Relaxed structures from a DFT study of P on O's site in PbTiO3 (P4mm)

They can include metastable forms and reference structures, such as a clean host or a free molecule. Learned potentials proposed many of the starting structures, and made any amorphous part.

A periodic cell (O35PPb12Ti12, charge +3), relaxed in HSE06:
60
Lattice="7.6846 -3.8423 4.4826 3.8423 7.6846 -4.4826 -3.8423 7.6846 4.4826" pbc="T T T"
O 3.83 5.752 -2.857
Ti 5.752 5.785 -2.434
O 5.759 5.775 -0.704
O 1.999 5.795 -0.601
O 1.928 9.574 -0.627
O 2.06 1.979 -0.505
Pb 3.895 4.014 0.01
Pb 7.616 3.832 0.092
Pb 0.015 11.471 0.129
Pb 3.806 11.513 0.15
Pb 0.004 7.713 0.17
Pb 3.771 7.68 0.155
Pb 7.685 7.518 0.281
Ti 1.626 1.882 1.388
O 1.878 0.003 1.528
O -0.141 1.921 1.564
O 1.909 3.817 1.644
O 5.712 0.035 1.694
O 7.7 1.898 1.749
O 5.716 3.825 1.696
O 9.575 3.825 1.661
O 7.62 5.736 1.714
O -0.026 5.756 1.684
O 3.837 5.772 1.655
O 1.92 7.681 1.688
O 5.773 7.69 1.732
O -0.002 9.609 1.722
O 3.869 9.599 1.704
O 1.934 11.514 1.653
O 3.791 1.914 2.019
Ti 1.897 5.71 2.112
Ti 9.534 5.711 2.14
Ti 5.874 1.945 2.177
Ti 9.627 1.923 2.153
Ti 5.693 5.755 2.204
Ti 1.936 9.597 2.174
Ti 5.748 9.592 2.247
Ti -1.878 9.66 2.212
P 2.897 1.957 3.317
O 1.912 5.759 3.843
O 5.58 -1.862 3.899
O 5.839 1.928 3.906
O -1.872 5.709 3.902
O 5.691 5.752 3.928
O 1.917 9.612 3.897
O 5.715 9.598 3.978
Pb 7.505 0.186 4.498
Pb 0.097 7.525 4.467
Pb 7.496 11.333 4.454
Pb 3.836 7.686 4.642
Pb 3.905 4.035 4.815
O 5.688 -0.004 6.133
O -0.004 5.759 6.083
O 1.926 3.845 6.242
O 5.777 7.672 6.222
O 3.822 1.95 6.331
O 5.752 3.884 6.254
O 3.84 5.812 6.316
Ti 5.723 1.925 6.667
Ti 1.863 5.789 6.665

A periodic cell (O35PPb12Ti12, charge +2, net moment 1 μB), relaxed in HSE06:
60
Lattice="7.6846 -3.8423 4.4826 3.8423 7.6846 -4.4826 -3.8423 7.6846 4.4826" pbc="T T T"
O 3.838 5.75 -2.882
Ti 5.767 5.782 -2.473
O 5.767 5.812 -0.741
O 2.021 5.825 -0.628
O 1.978 9.559 -0.643
O 2.134 1.984 -0.531
Pb 3.892 4.037 -0.01
Pb 7.595 3.801 0.143
Pb 3.829 7.692 0.12
Pb 0.012 11.487 0.112
Pb 3.849 11.514 0.109
Pb 7.692 7.512 0.214
Pb 0.014 7.72 0.154
O 1.902 -0.007 1.427
Ti 1.675 1.884 1.383
O -0.101 1.899 1.502
O 1.896 3.866 1.463
O 9.591 3.818 1.636
O 0 5.776 1.647
O 3.854 5.784 1.636
O 1.95 11.521 1.631
O 5.674 0.054 1.736
O 5.67 3.806 1.725
O 1.934 7.686 1.658
O 0.016 9.628 1.674
O 3.891 9.598 1.672
O 7.654 1.91 1.788
O 7.63 5.691 1.771
O 5.794 7.675 1.757
Ti 9.612 1.933 2.13
Ti 1.919 5.723 2.069
Ti 9.553 5.725 2.126
Ti 1.953 9.604 2.13
O 3.662 1.936 2.25
Ti 5.716 5.765 2.227
Ti -1.863 9.646 2.191
Ti 5.769 9.584 2.23
Ti 5.769 1.945 2.259
P 2.587 1.967 3.498
O 1.923 5.717 3.804
O 1.926 9.612 3.849
O 5.631 -1.935 3.909
O -1.795 5.7 3.902
O 5.703 5.781 3.949
O 5.798 1.95 3.98
O 5.673 9.595 3.965
Pb 0.098 7.495 4.448
Pb 7.491 11.343 4.438
Pb 7.531 0.186 4.505
Pb 3.809 7.711 4.685
Pb 3.907 4.015 4.779
O 0.019 5.75 6.077
O 5.757 -0.018 6.185
O 5.78 7.688 6.207
O 1.95 3.847 6.253
O 5.793 3.892 6.292
O 3.849 5.832 6.337
O 3.858 1.945 6.402
Ti 5.745 1.91 6.661
Ti 1.884 5.765 6.681

A periodic cell (O35PPb12Ti12, charge +1, net moment 2 μB), relaxed in HSE06:
60
Lattice="7.6846 -3.8423 4.4826 3.8423 7.6846 -4.4826 -3.8423 7.6846 4.4826" pbc="T T T"
O 3.841 5.762 -2.856
Ti 5.754 5.815 -2.414
O 1.971 5.845 -0.662
O 5.753 5.871 -0.689
O 2.032 9.582 -0.664
O 1.937 1.942 -0.564
Pb 3.941 3.969 0.022
Pb 7.666 3.852 0.13
Pb 0.004 11.503 0.146
Pb 7.686 7.629 0.214
Pb -0.004 7.69 0.151
Pb 3.784 7.656 0.195
Pb 3.797 11.535 0.207
O 1.922 0.001 1.499
O -0.008 1.934 1.499
Ti 1.928 1.93 1.508
O 3.84 1.927 1.514
O 1.921 3.858 1.501
O 9.611 3.851 1.626
O 5.753 -0.009 1.654
O 7.67 1.921 1.695
O 5.749 3.865 1.654
O -0.011 5.756 1.651
O 3.847 5.755 1.677
O 7.681 5.763 1.726
O 1.909 7.67 1.713
O -0.007 9.593 1.706
O 1.914 11.522 1.707
O 3.819 9.59 1.824
O 5.757 7.655 1.856
Ti 5.719 1.936 2.079
Ti 9.592 1.937 2.097
Ti 1.913 5.714 2.109
Ti 9.645 5.753 2.099
Ti 5.76 5.758 2.221
Ti 1.931 9.601 2.2
Ti 5.749 9.585 2.242
O 5.669 1.933 3.805
O 1.912 5.65 3.83
O 5.689 -1.835 3.909
P 1.922 1.92 3.913
O -1.847 5.679 3.92
O 5.729 5.681 3.949
O 1.924 9.607 3.919
O 5.741 9.586 3.988
Pb 7.566 0.112 4.504
Pb 0.117 7.584 4.512
Pb 7.581 11.438 4.504
Pb 3.854 7.686 4.635
Pb 3.881 3.87 4.722
O 5.765 0.011 6.143
O 0.007 5.766 6.138
O 5.765 3.839 6.225
O 3.847 5.756 6.224
O 5.763 7.669 6.194
O 3.856 1.917 6.341
O 1.912 3.854 6.345
Ti 5.778 5.773 6.65
Ti 5.759 1.902 6.682
Ti 1.905 5.763 6.67

A periodic cell (O35PPb12Ti12, net moment 1 μB), relaxed in HSE06:
60
Lattice="7.6846 -3.8423 4.4826 3.8423 7.6846 -4.4826 -3.8423 7.6846 4.4826" pbc="T T T"
O 3.84 5.766 -2.832
Ti 5.767 5.796 -2.414
O 1.893 5.782 -0.669
O 5.779 5.862 -0.69
O 2.036 9.601 -0.678
O 1.933 1.947 -0.559
Pb 11.436 3.765 0.032
Pb 7.666 3.851 0.124
Pb 3.914 3.951 0.051
Pb 3.813 7.703 0.1
Pb -0.004 7.691 0.189
Pb 7.686 7.676 0.196
Pb -0.009 11.497 0.153
Pb 3.812 11.513 0.205
O 1.927 -0.001 1.505
O -0.027 1.931 1.477
O 3.85 1.932 1.487
O 1.901 3.858 1.507
O 5.745 -0.008 1.644
Ti 1.912 1.925 1.599
O 9.604 3.845 1.637
O 7.667 1.91 1.665
O 5.763 3.86 1.651
O -0.014 5.743 1.654
O 3.843 5.716 1.739
O 7.685 5.763 1.702
O 0.001 9.612 1.713
O 1.926 11.519 1.709
O 1.873 7.672 1.756
O 5.758 7.658 1.829
O 3.809 9.584 1.826
Ti 5.723 1.93 2.055
Ti 9.584 1.923 2.096
Ti 1.926 5.731 2.122
Ti 9.625 5.764 2.08
Ti 5.765 5.773 2.204
Ti 1.929 9.593 2.212
Ti 5.753 9.589 2.216
O 5.648 1.926 3.786
O 1.903 5.649 3.845
O 5.68 -1.847 3.91
P 1.923 1.93 3.928
O -1.85 5.683 3.935
O 5.8 5.741 3.926
O 1.927 9.615 3.932
O 5.748 9.579 3.964
Pb 7.6 0.096 4.508
Pb 0.099 7.608 4.515
Pb 3.86 3.826 4.614
Pb 3.86 7.664 4.64
O 5.755 0.014 6.141
O 0.008 5.766 6.141
O 5.771 7.669 6.174
O 3.874 1.923 6.337
O 5.805 3.841 6.273
O 1.911 3.861 6.346
O 3.849 5.795 6.276
Ti 5.765 1.91 6.696
Ti 1.913 5.76 6.671
Ti 5.761 5.759 6.664

A periodic cell (O35PPb12Ti12, charge -1), relaxed in HSE06:
60
Lattice="7.6846 -3.8423 4.4826 3.8423 7.6846 -4.4826 -3.8423 7.6846 4.4826" pbc="T T T"
O 3.834 5.773 -2.834
Ti 5.773 5.788 -2.405
O 1.899 5.797 -0.677
O 5.761 5.899 -0.678
O 2.034 9.577 -0.66
O 1.936 1.947 -0.593
Pb 11.459 3.788 0.024
Pb 3.892 3.931 0.054
Pb 7.678 3.864 0.129
Pb 3.848 7.706 0.104
Pb 7.651 7.691 0.099
Pb 3.845 11.496 0.109
Pb 0.002 7.688 0.181
Pb 0.002 11.507 0.159
O 1.915 -0.017 1.478
O -0.03 1.916 1.486
O 3.853 1.933 1.487
O 1.901 3.876 1.472
O 9.604 3.841 1.627
O 5.758 3.859 1.648
O 5.752 -0.003 1.651
Ti 1.904 1.92 1.723
O 7.668 1.916 1.651
O -0.011 5.749 1.655
O 3.848 5.717 1.738
O 7.686 5.727 1.746
O 0.002 9.606 1.695
O 5.763 7.649 1.839
O 1.875 7.672 1.757
O 3.81 9.588 1.831
O 1.886 11.527 1.762
Ti 5.726 1.932 2.054
Ti 9.594 1.932 2.086
Ti 1.931 5.737 2.111
Ti 9.616 5.773 2.095
Ti 5.776 5.77 2.215
Ti 1.933 9.606 2.208
Ti 5.751 9.589 2.204
O 5.66 1.937 3.782
O 1.906 5.627 3.835
O 5.729 -1.891 3.909
O -1.887 5.724 3.93
O 5.793 5.735 3.94
O 1.925 9.608 3.929
P 1.921 1.921 3.976
O 5.745 9.581 3.954
Pb 7.61 0.079 4.531
Pb 0.066 7.614 4.536
Pb 3.826 3.814 4.608
Pb 3.857 7.669 4.632
O 5.798 0.006 6.207
O 0.008 5.803 6.194
O 3.845 5.794 6.241
O 5.769 7.678 6.156
O 3.87 1.919 6.327
O 5.802 3.837 6.254
O 1.913 3.863 6.333
Ti 5.758 5.75 6.645
Ti 5.751 1.905 6.69
Ti 1.914 5.751 6.67

A periodic cell (O35PPb12Ti12, charge +1), relaxed in HSE06:
60
Lattice="7.6846 -3.8423 4.4826 3.8423 7.6846 -4.4826 -3.8423 7.6846 4.4826" pbc="T T T"
O 3.832 5.754 -2.888
Ti 5.772 5.778 -2.497
O 5.764 5.851 -0.759
O 1.973 9.559 -0.654
O 2.004 5.837 -0.644
O 2.15 1.978 -0.519
Pb 3.875 4.045 -0.03
Pb 7.631 7.533 0.144
Pb 3.881 7.704 0.078
Pb 0.001 11.489 0.118
Pb 3.892 11.516 0.072
Pb 7.582 3.781 0.172
Pb 0.011 7.721 0.157
O 1.918 -0.034 1.363
O 1.913 3.895 1.389
O -0.076 1.891 1.52
Ti 1.716 1.889 1.463
O 9.59 3.818 1.624
O 0.007 5.768 1.64
O 3.858 5.788 1.624
O 3.898 9.597 1.646
O 1.94 11.521 1.64
O 5.642 3.798 1.735
O 1.922 7.69 1.661
O 0.014 9.634 1.67
O 5.656 0.056 1.755
O 7.627 1.914 1.788
O 7.624 5.672 1.782
O 5.795 7.661 1.776
Ti 1.931 5.736 2.044
Ti 9.589 1.936 2.117
Ti 9.547 5.744 2.114
Ti 1.957 9.607 2.115
Ti 5.723 5.765 2.237
Ti -1.872 9.624 2.208
Ti 5.775 9.581 2.218
Ti 5.68 1.942 2.303
O 3.618 1.928 2.371
P 2.41 1.965 3.628
O 1.931 5.684 3.785
O 1.927 9.61 3.834
O 5.655 -1.957 3.931
O -1.786 5.687 3.9
O 5.803 1.957 4.014
O 5.714 5.791 3.954
O 5.66 9.589 3.954
Pb 0.079 7.484 4.44
Pb 7.509 11.366 4.443
Pb 7.544 0.165 4.51
Pb 3.85 3.988 4.726
Pb 3.794 7.722 4.718
O 0.026 5.749 6.084
O 5.78 -0.022 6.204
O 5.775 7.689 6.21
O 1.953 3.858 6.28
O 5.812 3.886 6.326
O 3.863 1.939 6.413
O 3.846 5.841 6.363
Ti 5.745 1.903 6.656
Ti 1.894 5.759 6.706

A periodic cell (O35PPb12Ti12, charge +7), relaxed in DD-RSH-CAM:
60
Lattice="7.6846 -3.8423 4.4826 3.8423 7.6846 -4.4826 -3.8423 7.6846 4.4826" pbc="T T T"
O 3.839 5.75 -2.738
Ti 5.918 5.738 -2.57
O 5.975 5.758 -0.861
O 1.833 9.527 -0.667
Pb 4.119 4.116 -0.603
O 2.035 1.747 -0.467
O 1.949 5.895 -0.502
Pb 7.7 3.866 0.026
Pb 3.971 7.828 -0.045
Pb 7.699 7.688 0.1
Pb 3.845 11.424 0.084
Pb 0.007 11.475 0.125
O 2.322 3.654 1.089
O 4.018 5.879 1.214
Ti 1.643 1.679 1.385
Ti 1.959 5.909 1.449
O 2.115 -0.042 1.494
O -0.068 1.828 1.647
O 9.55 3.79 1.643
O 1.967 11.487 1.608
O 0.144 5.614 1.691
O 7.484 5.603 1.737
O 1.942 7.673 1.663
O 5.804 7.804 1.729
O -0.039 9.649 1.722
O 3.884 9.583 1.731
O 5.592 0.047 1.867
O 7.596 2.006 1.897
O 4.609 3.405 2.127
Ti 9.458 5.701 2.11
Ti 5.682 6.039 2.147
Ti 1.977 9.606 2.143
Ti 9.581 1.962 2.19
Ti -1.891 5.654 2.231
Ti 5.856 1.786 2.31
Ti -1.883 9.619 2.273
P 3.106 3.607 2.415
Ti 5.715 9.622 2.355
O 2.568 2.293 3.005
O 2.605 4.883 3.089
O 1.866 9.665 3.841
O -1.728 5.656 3.949
O 5.6 5.896 3.877
O 5.527 -1.919 4.001
O 5.805 1.782 4.044
O 5.638 9.549 4.094
Pb 0.088 7.459 4.287
Pb 7.435 0.058 4.506
Pb 7.535 4.045 4.534
Pb 7.458 11.236 4.481
Pb 3.934 7.626 4.715
Pb 3.984 3.802 5.117
O 0.148 5.67 5.947
O 5.713 -0.069 6.187
O 5.883 3.827 6.366
O 3.824 5.775 6.376
O 5.699 7.709 6.363
O 3.882 1.916 6.524
O 1.949 3.809 6.452
Ti 1.885 5.733 6.773

A periodic cell (O35PPb12Ti12, charge +6, net moment 1 μB), relaxed in DD-RSH-CAM:
60
Lattice="7.6846 -3.8423 4.4826 3.8423 7.6846 -4.4826 -3.8423 7.6846 4.4826" pbc="T T T"
O 3.771 5.767 -2.647
Ti 5.773 5.716 -2.247
Ti 1.893 5.776 -2.152
O 1.836 9.602 -0.689
O 5.747 5.743 -0.529
O 1.88 1.941 -0.304
O 1.859 5.835 -0.349
Pb 4.036 3.848 -0.03
Pb 3.898 7.779 0.02
Pb 0.157 8.035 0.018
Pb 3.298 11.484 0.01
Pb 7.753 3.801 0.128
Pb -0.166 11.539 0.267
O 3.761 5.727 1.539
O 5.729 7.735 1.543
O 5.747 -0.078 1.57
Ti 1.88 1.7 1.635
O 3.771 1.94 1.562
O -0.008 1.958 1.637
O 0.016 5.691 1.645
O 7.684 5.77 1.574
O 1.899 -0.046 1.744
O 7.713 1.874 1.709
O 5.734 3.831 1.672
Ti 1.874 5.987 1.654
O 1.899 7.743 1.74
O 3.813 9.642 1.699
O 9.569 3.804 1.752
O -0.033 9.61 1.818
O 1.838 11.52 1.836
Ti 5.762 1.886 1.922
Ti 5.795 5.797 1.921
Ti 9.601 5.766 2.043
Ti 5.776 9.527 2.066
Ti 1.948 9.657 2.292
Ti -1.967 9.599 2.392
O 1.873 2.588 3.452
O 1.881 5.161 3.484
O 5.719 1.776 3.671
O 5.799 5.865 3.666
O 5.751 -1.931 3.817
O 5.81 9.616 3.77
O -2.019 5.688 3.909
O 1.946 9.615 4.01
P 2.341 3.865 4.126
Pb 4.825 3.838 4.367
Pb 3.902 0.019 4.527
Pb 7.419 0.103 4.457
Pb 0.024 7.519 4.526
Pb 7.528 11.325 4.565
Pb 3.98 7.653 4.669
O 1.913 3.855 5.616
O 5.724 0.009 6.105
O 3.844 1.962 6.11
O -0.026 5.719 6.179
O 3.89 5.744 6.249
O 5.74 7.688 6.376
O 5.802 3.867 6.457
Ti 1.931 5.818 6.596
Ti 5.699 1.909 6.672

A periodic cell (O35PPb12Ti12, charge +5), relaxed in DD-RSH-CAM:
60
Lattice="7.6846 -3.8423 4.4826 3.8423 7.6846 -4.4826 -3.8423 7.6846 4.4826" pbc="T T T"
O 3.847 5.747 -2.803
Ti 5.749 5.855 -2.38
O 5.75 5.804 -0.659
O 1.991 5.826 -0.616
O 1.924 9.549 -0.587
O 1.866 1.963 -0.456
Pb 3.88 4.128 -0.06
Pb 7.782 3.992 0.007
Pb 0.002 7.735 0.225
Pb 3.738 7.692 0.224
Pb 0.056 11.461 0.201
Pb 3.783 11.493 0.237
Pb 7.557 7.453 0.388
Ti 1.66 1.941 1.361
O 5.731 0.01 1.549
Ti 5.99 1.932 1.524
O -0.111 1.979 1.581
O 1.851 3.808 1.636
O 5.747 3.834 1.563
O 1.865 0.083 1.678
O 3.77 1.948 1.687
O 7.732 1.899 1.691
O 9.602 3.844 1.668
O 3.802 5.735 1.687
O -0.094 5.775 1.703
O 1.896 7.695 1.743
O 7.636 5.705 1.764
O 5.736 7.65 1.826
O -0.014 9.573 1.843
O 3.831 9.584 1.829
O 1.92 11.476 1.758
Ti 9.657 1.942 2.147
Ti 1.863 5.688 2.122
Ti 5.681 5.678 2.213
Ti 9.559 5.731 2.19
Ti -1.888 9.636 2.23
Ti 1.95 9.602 2.266
Ti 5.754 9.578 2.292
P 3.848 1.935 3.216
O 5.36 1.914 3.478
O 1.853 5.71 3.839
O 5.613 -1.796 3.879
O 5.666 5.659 3.933
O -1.933 5.716 3.969
O 5.779 9.595 4.003
O 1.958 9.604 4.053
Pb 0.082 7.427 4.41
Pb 4.014 7.547 4.537
Pb 7.521 11.354 4.508
Pb 7.411 0.161 4.551
Pb 3.785 4.071 4.916
O -0.035 5.779 6.118
O 5.67 0.015 6.205
O 5.776 7.643 6.237
O 3.783 1.942 6.255
O 1.885 3.861 6.295
O 5.693 3.88 6.3
O 3.825 5.822 6.275
Ti 5.689 1.913 6.737
Ti 1.848 5.844 6.651

A periodic cell (O35PPb12Ti12, charge +4, net moment 1 μB), relaxed in DD-RSH-CAM:
60
Lattice="7.6846 -3.8423 4.4826 3.8423 7.6846 -4.4826 -3.8423 7.6846 4.4826" pbc="T T T"
O 3.843 5.75 -2.795
Ti 5.753 5.824 -2.385
O 5.763 5.802 -0.665
O 1.973 5.824 -0.604
O 1.905 9.55 -0.585
O 1.864 1.966 -0.427
Pb 7.758 4.002 0.028
Pb 3.873 4.095 -0.045
Pb 0 7.743 0.25
Pb 3.747 7.684 0.227
Pb 0.04 11.446 0.218
Pb 3.796 11.491 0.24
Pb 7.561 7.534 0.313
Ti 1.666 1.895 1.407
O 5.735 -0.021 1.507
Ti 5.974 1.91 1.543
O 3.802 2.01 1.475
O 1.867 0.04 1.632
O -0.116 1.955 1.601
O 1.825 3.806 1.637
O 5.778 3.837 1.552
O 7.729 1.868 1.709
O 9.588 3.839 1.674
O 3.808 5.723 1.681
O -0.094 5.78 1.71
O 1.908 7.689 1.741
O 7.641 5.719 1.758
O 5.721 7.659 1.824
O 0.006 9.579 1.849
O 3.836 9.584 1.805
O 1.93 11.48 1.757
Ti 1.868 5.672 2.118
Ti 9.649 1.937 2.161
Ti 5.708 5.693 2.196
Ti 9.539 5.739 2.191
Ti -1.914 9.633 2.277
Ti 1.949 9.593 2.264
Ti 5.752 9.577 2.299
P 3.756 2.119 3.046
O 5.268 1.846 3.4
O 1.856 5.691 3.832
O 5.607 -1.784 3.893
O 5.698 5.668 3.915
O -1.934 5.695 3.985
O 1.992 9.593 4.038
O 5.772 9.575 4.011
Pb 0.081 7.433 4.422
Pb 7.513 11.347 4.524
Pb 7.428 0.146 4.575
Pb 4.018 7.547 4.563
Pb 3.807 4.077 4.923
O -0.027 5.772 6.121
O 5.689 0.022 6.228
O 5.803 7.651 6.247
O 3.786 1.953 6.274
O 1.868 3.861 6.335
O 5.726 3.89 6.351
O 3.851 5.874 6.384
Ti 1.863 5.83 6.669
Ti 5.693 1.906 6.757

A periodic cell (O35PPb12Ti12, charge +3), relaxed in DD-RSH-CAM:
60
Lattice="7.6846 -3.8423 4.4826 3.8423 7.6846 -4.4826 -3.8423 7.6846 4.4826" pbc="T T T"
O 3.828 5.748 -2.857
Ti 5.747 5.79 -2.436
O 5.751 5.774 -0.72
O 2.006 5.797 -0.614
O 1.921 9.574 -0.643
O 2.04 1.973 -0.502
Pb 3.895 4.024 0.022
Pb 7.618 3.833 0.103
Pb 0.012 11.463 0.149
Pb -0.003 7.719 0.185
Pb 3.771 7.687 0.169
Pb 3.805 11.51 0.17
Pb 7.679 7.528 0.296
Ti 1.614 1.884 1.381
O 1.873 0.004 1.524
O -0.147 1.921 1.565
O 1.906 3.819 1.626
O 5.725 0.03 1.692
O 7.707 1.894 1.74
O 5.729 3.827 1.693
O 9.572 3.825 1.662
O 7.621 5.747 1.704
O -0.031 5.761 1.68
O 3.835 5.769 1.652
O 1.923 7.682 1.681
O 5.775 7.69 1.738
O -0.006 9.607 1.739
O 3.869 9.599 1.718
O 1.934 11.513 1.652
O 3.809 1.916 2.001
Ti 9.626 1.924 2.15
Ti 1.891 5.708 2.107
Ti 9.537 5.71 2.136
Ti 5.884 1.944 2.165
Ti 5.696 5.753 2.199
Ti 1.937 9.597 2.178
Ti 5.751 9.592 2.248
Ti -1.882 9.658 2.223
P 2.931 1.95 3.298
O 1.898 5.758 3.823
O 5.574 -1.852 3.89
O 5.851 1.926 3.882
O -1.87 5.708 3.894
O 5.691 5.746 3.909
O 1.931 9.609 3.886
O 5.723 9.598 3.967
Pb 7.489 0.198 4.512
Pb 0.106 7.512 4.481
Pb 7.485 11.322 4.475
Pb 3.842 7.677 4.656
Pb 3.904 4.037 4.836
O 5.68 0 6.131
O -0.005 5.761 6.085
O 5.776 7.667 6.234
O 3.823 1.954 6.327
O 1.926 3.848 6.252
O 5.748 3.885 6.261
O 3.841 5.808 6.321
Ti 5.723 1.923 6.669
Ti 1.861 5.791 6.67

A periodic cell (O35PPb12Ti12, charge +2, net moment 1 μB), relaxed in DD-RSH-CAM:
60
Lattice="7.6846 -3.8423 4.4826 3.8423 7.6846 -4.4826 -3.8423 7.6846 4.4826" pbc="T T T"
O 3.83 5.745 -2.881
Ti 5.759 5.781 -2.476
O 5.752 5.803 -0.758
O 1.97 9.559 -0.652
O 2.026 5.822 -0.638
O 2.104 1.98 -0.527
Pb 3.876 4.031 0.018
Pb 3.82 7.691 0.134
Pb 0.009 11.479 0.136
Pb 3.844 11.518 0.127
Pb 7.597 3.796 0.153
Pb 7.695 7.515 0.222
Pb 0.012 7.726 0.175
O 1.889 -0.013 1.432
Ti 1.665 1.882 1.376
O -0.111 1.899 1.51
O 1.883 3.874 1.464
O 9.589 3.816 1.64
O -0.009 5.782 1.646
O 3.855 5.779 1.638
O 1.95 11.518 1.628
O 5.69 0.048 1.74
O 5.688 3.81 1.728
O 1.936 7.69 1.654
O 5.794 7.677 1.75
O 0.012 9.628 1.697
O 3.894 9.598 1.675
O 7.658 1.91 1.784
O 7.634 5.698 1.763
Ti 9.611 1.93 2.133
Ti 1.911 5.727 2.059
Ti 9.553 5.726 2.128
Ti 1.958 9.606 2.14
O 3.681 1.939 2.206
Ti 5.778 1.943 2.248
Ti 5.722 5.767 2.219
Ti -1.871 9.645 2.205
Ti 5.774 9.583 2.227
P 2.622 1.972 3.451
O 1.904 5.726 3.782
O 1.944 9.612 3.842
O 5.631 -1.94 3.9
O -1.797 5.705 3.897
O 5.711 5.784 3.926
O 5.811 1.946 3.959
O 5.692 9.597 3.95
Pb 7.531 0.188 4.518
Pb 0.089 7.497 4.476
Pb 7.492 11.343 4.455
Pb 3.817 7.713 4.7
Pb 3.911 4.011 4.787
O 0.02 5.754 6.083
O 5.756 -0.012 6.188
O 1.95 3.847 6.25
O 5.779 7.682 6.214
O 5.791 3.896 6.293
O 3.85 5.825 6.325
O 3.86 1.945 6.398
Ti 5.742 1.913 6.669
Ti 1.888 5.763 6.685

A periodic cell (O35PPb12Ti12, charge +1, net moment 2 μB), relaxed in DD-RSH-CAM:
60
Lattice="7.6846 -3.8423 4.4826 3.8423 7.6846 -4.4826 -3.8423 7.6846 4.4826" pbc="T T T"
O 3.84 5.762 -2.859
Ti 5.754 5.818 -2.422
O 1.969 5.847 -0.679
O 5.75 5.872 -0.712
O 2.035 9.58 -0.683
O 1.936 1.942 -0.557
Pb 3.946 3.972 0.035
Pb 7.664 3.851 0.145
Pb 7.683 7.629 0.232
Pb -0.008 7.694 0.169
Pb 3.784 7.659 0.211
Pb 0.002 11.5 0.165
Pb 3.798 11.534 0.223
O 1.923 0.003 1.487
O -0.006 1.935 1.489
Ti 1.929 1.931 1.497
O 3.839 1.927 1.5
O 1.922 3.857 1.49
O 9.611 3.85 1.623
O 5.753 -0.012 1.653
O 7.669 1.921 1.687
O 5.75 3.867 1.654
O -0.014 5.757 1.653
O 3.848 5.757 1.675
O 7.682 5.765 1.724
O 1.911 7.669 1.709
O -0.009 9.593 1.721
O 1.916 11.522 1.704
O 3.818 9.591 1.827
O 5.758 7.653 1.858
Ti 5.716 1.935 2.073
Ti 9.591 1.937 2.093
Ti 1.912 5.71 2.103
Ti 9.649 5.752 2.094
Ti 5.76 5.759 2.222
Ti 1.932 9.6 2.203
Ti 5.75 9.585 2.238
O 5.669 1.932 3.784
O 1.91 5.649 3.811
O 5.687 -1.834 3.9
P 1.924 1.921 3.912
O -1.846 5.676 3.911
O 5.729 5.68 3.937
O 1.925 9.605 3.909
O 5.744 9.586 3.975
Pb 7.561 0.115 4.517
Pb 0.122 7.58 4.524
Pb 7.577 11.435 4.518
Pb 3.883 3.872 4.743
Pb 3.856 7.684 4.653
O 5.764 0.012 6.142
O 0.009 5.765 6.135
O 5.764 3.842 6.233
O 3.849 5.755 6.233
O 5.763 7.666 6.201
O 3.859 1.918 6.343
O 1.913 3.857 6.345
Ti 5.759 1.901 6.687
Ti 1.904 5.762 6.674
Ti 5.777 5.774 6.665

A periodic cell (O35PPb12Ti12, net moment 1 μB), relaxed in DD-RSH-CAM:
60
Lattice="7.6846 -3.8423 4.4826 3.8423 7.6846 -4.4826 -3.8423 7.6846 4.4826" pbc="T T T"
O 3.837 5.765 -2.838
Ti 5.767 5.799 -2.426
O 1.887 5.785 -0.686
O 5.774 5.867 -0.718
O 2.039 9.598 -0.702
O 1.931 1.95 -0.551
Pb 11.429 3.761 0.043
Pb 7.666 3.853 0.136
Pb 3.917 3.959 0.067
Pb 3.811 7.708 0.111
Pb -0.006 7.695 0.215
Pb 7.684 7.676 0.211
Pb -0.013 11.492 0.172
Pb 3.811 11.51 0.223
O 1.926 -0.002 1.489
O -0.025 1.932 1.473
O 3.849 1.933 1.481
O 1.903 3.861 1.495
O 5.748 -0.013 1.642
Ti 1.914 1.926 1.569
O 9.603 3.844 1.632
O 5.766 3.862 1.649
O 7.667 1.91 1.655
O -0.017 5.746 1.66
O 3.844 5.718 1.74
O 7.685 5.766 1.695
O -0.003 9.612 1.731
O 1.925 11.517 1.707
O 1.872 7.674 1.759
O 5.762 7.657 1.83
O 3.807 9.585 1.829
Ti 5.722 1.929 2.045
Ti 9.582 1.923 2.095
Ti 1.926 5.729 2.118
Ti 9.627 5.764 2.071
Ti 5.766 5.775 2.204
Ti 1.931 9.592 2.219
Ti 5.753 9.588 2.217
O 5.651 1.926 3.76
O 1.901 5.645 3.827
O 5.679 -1.846 3.903
P 1.925 1.933 3.916
O -1.851 5.675 3.931
O 5.805 5.741 3.912
O 1.93 9.615 3.928
O 5.752 9.577 3.953
Pb 7.595 0.103 4.523
Pb 0.105 7.601 4.53
Pb 3.859 3.822 4.63
Pb 3.865 7.66 4.658
O 5.755 0.017 6.141
O 0.011 5.764 6.139
O 5.77 7.665 6.18
O 3.877 1.921 6.336
O 5.805 3.844 6.286
O 1.912 3.862 6.348
O 3.852 5.794 6.285
Ti 5.763 1.909 6.705
Ti 1.913 5.757 6.677
Ti 5.759 5.758 6.68
